Relaxed structures from a DFT study of 2H-MoSe2 (P63/mmc) with Nb on 2% of the Mo sites (3.2×10²⁰ cm⁻³); bulk layered crystal, periodic array of neutral dopants, at the undoped r2SCAN+rVV10 lattice

They can include metastable forms, forms that only their symmetry keeps from distorting, and reference structures, such as a clean host or a free molecule. Many lattices were held, and may come from another functional.

A doped cell (49 Mo, 1 Nb and 100 Se atoms), relaxed in r2SCAN+rVV10 on the undoped crystal's lattice:
150
Lattice="0 0 -13.0926 8.2634 -14.3126 0 -16.5267 0 0" pbc="T T T"
Se -6.577 -13.378 -11.495
Se -3.293 -13.362 -11.479
Se 0 -13.362 -11.481
Se 3.293 -13.362 -11.479
Se 6.577 -13.378 -11.495
Se -8.263 -10.457 -11.495
Se -4.96 -10.497 -11.473
Se -1.652 -10.497 -11.478
Se 1.652 -10.497 -11.478
Se 4.96 -10.497 -11.473
Se -9.919 -7.621 -11.479
Se -6.608 -7.621 -11.479
Se -3.306 -7.633 -11.478
Se 0 -7.633 -11.478
Se 3.306 -7.633 -11.478
Se -11.566 -4.769 -11.481
Se -8.263 -4.767 -11.48
Se -4.961 -4.769 -11.481
Se -1.653 -4.771 -11.478
Se 1.653 -4.771 -11.478
Se -13.212 -1.917 -11.479
Se -9.913 -1.91 -11.48
Se -6.614 -1.91 -11.48
Se -3.315 -1.917 -11.479
Se 0 -1.907 -11.473
Nb -8.263 -12.404 -9.819
Mo -4.937 -12.41 -9.819
Mo -1.646 -12.407 -9.819
Mo 1.646 -12.407 -9.819
Mo 4.937 -12.41 -9.819
Mo -9.921 -9.521 -9.819
Mo -6.606 -9.521 -9.819
Mo -3.306 -9.542 -9.819
Mo 0 -9.542 -9.819
Mo 3.306 -9.542 -9.819
Mo -11.569 -6.671 -9.819
Mo -8.263 -6.671 -9.819
Mo -4.957 -6.671 -9.819
Mo -1.653 -6.679 -9.819
Mo 1.653 -6.679 -9.819
Mo -13.215 -3.821 -9.819
Mo -9.914 -3.816 -9.819
Mo -6.613 -3.816 -9.819
Mo -3.312 -3.821 -9.819
Mo 0 -3.817 -9.819
Mo -14.859 -0.969 -9.819
Mo -11.561 -0.958 -9.819
Mo -8.263 -0.956 -9.819
Mo -4.965 -0.958 -9.819
Mo -1.668 -0.969 -9.819
Se -3.293 -13.362 -8.16
Se 0 -13.362 -8.158
Se 3.293 -13.362 -8.16
Se -4.96 -10.497 -8.166
Se -1.652 -10.497 -8.161
Se 1.652 -10.497 -8.161
Se 4.96 -10.497 -8.166
Se -9.919 -7.621 -8.16
Se -6.608 -7.621 -8.16
Se -3.306 -7.633 -8.161
Se 0 -7.633 -8.161
Se 3.306 -7.633 -8.161
Se -11.566 -4.769 -8.158
Se -8.263 -4.767 -8.159
Se -4.961 -4.769 -8.158
Se -1.653 -4.771 -8.161
Se 1.653 -4.771 -8.161
Se -13.212 -1.917 -8.16
Se -9.913 -1.91 -8.159
Se -6.614 -1.91 -8.159
Se -3.315 -1.917 -8.16
Se 0 -1.907 -8.166
Se -6.577 -13.378 -8.144
Se 6.577 -13.378 -8.144
Se -8.263 -10.457 -8.144
Se -8.263 -12.404 -4.934
Se -4.958 -12.404 -4.933
Se -1.653 -12.404 -4.933
Se 1.653 -12.404 -4.933
Se 4.958 -12.404 -4.933
Se -9.916 -9.542 -4.933
Se -6.61 -9.542 -4.933
Se -3.305 -9.542 -4.933
Se 0 -9.541 -4.933
Se 3.305 -9.542 -4.933
Se -11.569 -6.679 -4.933
Se -8.263 -6.68 -4.933
Se -4.958 -6.679 -4.933
Se -1.652 -6.679 -4.933
Se 1.652 -6.679 -4.933
Se -13.222 -3.817 -4.933
Se -9.916 -3.817 -4.933
Se -6.611 -3.817 -4.933
Se -3.305 -3.817 -4.933
Se 0 -3.817 -4.933
Se -14.874 -0.954 -4.933
Se -11.569 -0.954 -4.933
Se -8.263 -0.954 -4.933
Se -4.958 -0.954 -4.933
Se -1.652 -0.954 -4.933
Mo -6.61 -13.359 -3.273
Mo -3.305 -13.358 -3.273
Mo 0 -13.358 -3.273
Mo 3.305 -13.358 -3.273
Mo 6.61 -13.359 -3.273
Mo -8.263 -10.496 -3.273
Mo -4.958 -10.496 -3.273
Mo -1.653 -10.496 -3.273
Mo 1.653 -10.496 -3.273
Mo 4.958 -10.496 -3.273
Mo -9.916 -7.633 -3.273
Mo -6.611 -7.633 -3.273
Mo -3.305 -7.633 -3.273
Mo 0 -7.633 -3.273
Mo 3.305 -7.633 -3.273
Mo -11.569 -4.771 -3.273
Mo -8.263 -4.771 -3.273
Mo -4.958 -4.771 -3.273
Mo -1.652 -4.771 -3.273
Mo 1.652 -4.771 -3.273
Mo -13.221 -1.908 -3.273
Mo -9.916 -1.908 -3.273
Mo -6.611 -1.908 -3.273
Mo -3.305 -1.908 -3.273
Mo 0 -1.909 -3.273
Se -8.263 -12.404 -1.613
Se -4.958 -12.404 -1.613
Se -1.653 -12.404 -1.613
Se 1.653 -12.404 -1.613
Se 4.958 -12.404 -1.613
Se -9.916 -9.542 -1.613
Se -6.61 -9.542 -1.613
Se -3.305 -9.542 -1.613
Se 0 -9.541 -1.613
Se 3.305 -9.542 -1.613
Se -11.569 -6.679 -1.613
Se -8.263 -6.68 -1.613
Se -4.958 -6.679 -1.613
Se -1.652 -6.679 -1.613
Se 1.652 -6.679 -1.613
Se -13.222 -3.817 -1.613
Se -9.916 -3.817 -1.613
Se -6.611 -3.817 -1.613
Se -3.305 -3.817 -1.613
Se 0 -3.817 -1.613
Se -14.874 -0.954 -1.613
Se -11.569 -0.954 -1.613
Se -8.263 -0.954 -1.613
Se -4.958 -0.954 -1.613
Se -1.652 -0.954 -1.613
